Relaxed structures: KH2CoPO5

One point defect at a time was put into KH2CoPO5: H vacancy; K vacancy; P-on-Co antisite. The perfect cell has 40 atoms. Its lattice was held, and the atoms relaxed.

KH2CoPO5 (Pmn21), spin-polarized, relaxed in r2SCAN:
{"group": "Pmn2_1", "cell": {"a": 5.58, "b": 8.207, "c": 4.779}, "sites": [["Co", "2a", 0, 0.5212, 0.1175], ["H", "4b", 0.1395, 0.6922, 0.5442], ["K", "2a", 0, 0.9587, 0.9902], ["O", "2a", 0, 0.1072, 0.4853], ["O", "2a", 0, 0.3195, 0.8615], ["O", "2a", 0, 0.7098, 0.4242], ["O", "4b", 0.2208, 0.374, 0.4028], ["P", "2a", 0, 0.2886, 0.5466]]}

KH2CoPO5 (Pmn21), spin-polarized, relaxed in PBEsol:
{"group": "Pmn2_1", "cell": {"a": 5.554, "b": 8.219, "c": 4.73}, "sites": [["Co", "2a", 0, 0.5215, 0.1161], ["H", "4b", 0.1424, 0.688, 0.5451], ["K", "2a", 0, 0.9571, 0.9884], ["O", "2a", 0, 0.1087, 0.4801], ["O", "2a", 0, 0.3175, 0.8678], ["O", "2a", 0, 0.71, 0.4239], ["O", "4b", 0.2221, 0.3781, 0.4027], ["P", "2a", 0, 0.2901, 0.5476]]}

A neutral H vacancy in KH2CoPO5 (Pmn21), 40-atom cell, spin-polarized, relaxed in r2SCAN:
39
Lattice="-4.7793 5.5802 -0.0195 -4.7793 -5.5802 -0.0195 -4.8128 0 8.1874" pbc="T T T"
K -4.811 -5.558 0.038
O -4.895 -2.746 0.562
O -4.745 2.82 0.621
P -4.572 -2.767 2.039
O -7.602 0.006 2.042
O -2.763 0.016 2.057
P -4.509 2.813 2.117
H -7.153 -0.851 2.169
H -2.181 -0.757 2.192
H -6.929 0.689 2.222
H -2.195 0.797 2.206
O -7.84 2.804 2.246
O -7.786 -2.758 2.42
O -5.263 -3.996 2.753
O -5.235 -1.55 2.79
O -5.205 1.562 2.777
O -5.219 4.034 2.803
Co -4.213 -0.005 3.63
Co -9.025 0.086 3.716
Co -6.669 2.796 3.903
Co -6.519 -2.796 4.034
O -7.559 1.197 4.733
O -7.588 -4.371 4.76
O -7.615 -1.239 4.817
O -7.636 4.343 4.804
O -10.211 -0.086 5.299
O -5.396 0.006 5.269
H -9.444 -3.607 5.366
H -9.408 -2.041 5.363
H -9.539 3.507 5.401
O -9.988 -2.812 5.507
P -11.722 -0.017 5.494
P -6.91 -0.008 5.498
O -10.192 2.795 5.485
O -12.061 0.027 6.97
O -7.217 0.027 6.982
K -7.308 2.787 7.378
K -7.205 -2.777 7.569
K -9.617 0.053 8.125

A neutral H vacancy in KH2CoPO5 (Pmn21), 40-atom cell, spin-polarized, relaxed in PBEsol:
39
Lattice="-4.7304 5.5536 -0.0193 -4.7304 -5.5536 -0.0193 -4.764 0 8.2" pbc="T T T"
K -4.784 -5.519 0.029
O -4.845 -2.727 0.572
O -4.739 2.803 0.63
P -4.498 -2.75 2.053
O -7.549 -0.019 2.055
O -2.719 0.026 2.053
P -4.464 2.811 2.125
H -7.191 -0.941 2.186
H -2.157 -0.773 2.229
O -7.709 2.776 2.241
H -6.829 0.618 2.284
H -2.129 0.8 2.256
O -7.681 -2.699 2.392
O -5.208 -3.978 2.774
O -5.132 -1.516 2.814
O -5.143 1.562 2.831
O -5.18 4.033 2.832
Co -4.174 -0.017 3.639
Co -8.938 0.101 3.706
Co -6.569 2.78 3.922
Co -6.447 -2.774 4.054
O -7.557 -4.367 4.735
O -7.481 1.211 4.675
O -7.583 -1.222 4.81
O -7.542 4.294 4.757
H -9.326 -3.614 5.341
H -9.244 -2.031 5.322
O -10.09 -0.058 5.293
O -5.332 0.008 5.29
H -9.46 3.524 5.426
O -9.854 -2.793 5.506
P -11.608 -0.022 5.478
P -6.855 0.003 5.491
O -10.11 2.799 5.545
O -11.959 -0.008 6.959
O -7.185 0.075 6.975
K -7.234 2.784 7.402
K -7.137 -2.767 7.565
K -9.531 0.049 8.153

A neutral K vacancy in KH2CoPO5 (Pmn21), 40-atom cell, spin-polarized, relaxed in r2SCAN:
39
Lattice="-4.7793 5.5802 -0.0195 -4.7793 -5.5802 -0.0195 -4.8128 0 8.1874" pbc="T T T"
K -4.797 0 -0.02
O -4.85 -2.647 0.611
O -4.85 2.647 0.611
P -4.542 -2.763 2.074
H -2.214 -0.775 2.105
O -7.548 0 2.057
O -2.805 0 2.061
H -2.214 0.775 2.105
P -4.542 2.763 2.074
H -6.978 -0.777 2.198
H -6.978 0.777 2.198
O -7.81 -2.79 2.31
O -7.81 2.79 2.31
O -5.236 -3.997 2.767
O -5.236 3.997 2.767
O -5.214 -1.561 2.861
O -5.214 1.561 2.861
Co -9.023 0 3.527
Co -4.202 0 3.65
Co -6.622 -2.806 3.947
Co -6.622 2.806 3.947
O -7.641 -1.234 4.739
O -7.641 1.234 4.739
O -7.604 -4.358 4.764
O -7.604 4.358 4.764
O -10.181 0 5.139
O -5.463 0 5.239
H -9.286 -2.163 5.33
H -9.286 2.163 5.33
H -9.62 -3.692 5.526
O -10.007 -2.795 5.519
P -11.675 0 5.46
P -6.978 0 5.486
O -10.007 2.795 5.519
H -9.62 3.692 5.526
O -11.926 0 6.936
O -7.328 0 6.942
K -7.244 -2.83 7.631
K -7.244 2.83 7.631

A neutral K vacancy in KH2CoPO5 (Pmn21), 40-atom cell, spin-polarized, relaxed in PBEsol:
39
Lattice="-4.7304 5.5536 -0.0193 -4.7304 -5.5536 -0.0193 -4.764 0 8.2" pbc="T T T"
K -4.771 0 -0.015
O -4.832 -2.622 0.618
O -4.832 2.622 0.618
P -4.496 -2.747 2.082
H -2.192 -0.787 2.142
O -7.446 0 2.086
O -2.786 0 2.057
H -2.192 0.787 2.142
P -4.496 2.747 2.082
O -7.707 -2.778 2.29
H -6.874 -0.789 2.258
H -6.874 0.789 2.258
O -7.707 2.778 2.29
O -5.185 -3.985 2.793
O -5.185 3.985 2.793
O -5.163 -1.547 2.898
O -5.163 1.547 2.898
Co -8.927 0 3.529
Co -4.164 0 3.658
Co -6.559 -2.792 3.95
Co -6.559 2.792 3.95
O -7.516 -4.336 4.715
O -7.555 -1.238 4.725
O -7.555 1.238 4.725
O -7.516 4.336 4.715
O -10.039 0 5.166
H -9.172 -2.177 5.303
O -5.38 0 5.282
H -9.172 2.177 5.303
P -11.543 0 5.447
O -9.909 -2.798 5.539
H -4.821 -1.829 5.524
P -6.907 0 5.496
H -4.821 1.829 5.524
O -9.909 2.798 5.539
O -11.842 0 6.922
O -7.288 0 6.95
K -7.189 -2.823 7.637
K -7.189 2.823 7.637

A neutral P-on-Co antisite in KH2CoPO5 (Pmn21), 40-atom cell, spin-polarized, relaxed in r2SCAN:
40
Lattice="-4.7793 5.5802 -0.0195 -4.7793 -5.5802 -0.0195 -4.8128 0 8.1874" pbc="T T T"
O -4.852 -2.799 0.61
O -4.852 2.799 0.61
O -7.021 0 1.338
H -6.98 -0.774 1.923
H -6.98 0.774 1.923
O -3.105 0 2.039
P -4.55 -2.923 2.076
H -2.519 -0.769 2.11
H -2.519 0.769 2.11
P -4.55 2.923 2.076
O -7.839 -2.542 2.318
O -7.839 2.542 2.318
O -5.258 -4.346 2.55
O -5.258 4.346 2.55
O -5.226 -1.873 2.964
O -5.226 1.873 2.964
P -9.285 0 3.378
Co -4.489 0 3.655
Co -6.78 -2.585 4.065
Co -6.78 2.585 4.065
O -7.61 -4.331 4.636
O -7.61 4.331 4.636
O -10.188 0 4.724
P -11.742 0 5.215
O -7.599 -1.283 5.336
O -7.599 1.283 5.336
H -9.613 -3.656 5.519
H -9.195 -2.153 5.486
O -5.424 0 5.469
H -9.195 2.153 5.486
H -9.613 3.656 5.519
O -9.948 -2.753 5.665
O -9.948 2.753 5.665
P -6.917 0 5.887
O -11.712 0 6.71
O -7.032 0 7.404
K -7.19 -2.873 7.577
K -7.19 2.873 7.577
K -14.116 0 8.041
K -9.549 0 8.105

A neutral P-on-Co antisite in KH2CoPO5 (Pmn21), 40-atom cell, spin-polarized, relaxed in PBEsol:
40
Lattice="-4.7304 5.5536 -0.0193 -4.7304 -5.5536 -0.0193 -4.764 0 8.2" pbc="T T T"
K -4.726 0 0.021
O -4.797 -2.79 0.612
O -4.797 2.79 0.612
O -7.032 0 1.352
H -7.007 -0.793 1.94
H -7.007 0.793 1.94
P -4.485 -2.902 2.086
O -3.026 0 2.068
P -4.485 2.902 2.086
H -2.433 -0.779 2.186
H -2.433 0.779 2.186
O -7.715 -2.517 2.319
O -7.715 2.517 2.319
O -5.215 -4.312 2.584
O -5.215 4.312 2.584
O -5.144 -1.823 2.973
O -5.144 1.823 2.973
P -9.154 0 3.408
Co -4.395 0 3.676
Co -6.673 -2.59 4.066
Co -6.673 2.59 4.066
O -7.543 -4.301 4.631
O -7.543 4.301 4.631
O -10.062 0 4.765
P -11.622 0 5.232
O -7.551 -1.291 5.279
O -7.551 1.291 5.279
H -9.525 -3.686 5.497
H -9.078 -2.161 5.462
O -5.367 0 5.46
H -9.078 2.161 5.462
H -9.525 3.686 5.497
O -9.848 -2.764 5.66
O -9.848 2.764 5.66
P -6.879 0 5.85
O -11.613 0 6.736
O -7.023 0 7.371
K -7.112 -2.844 7.563
K -7.112 2.844 7.563
K -14.021 0 8.053
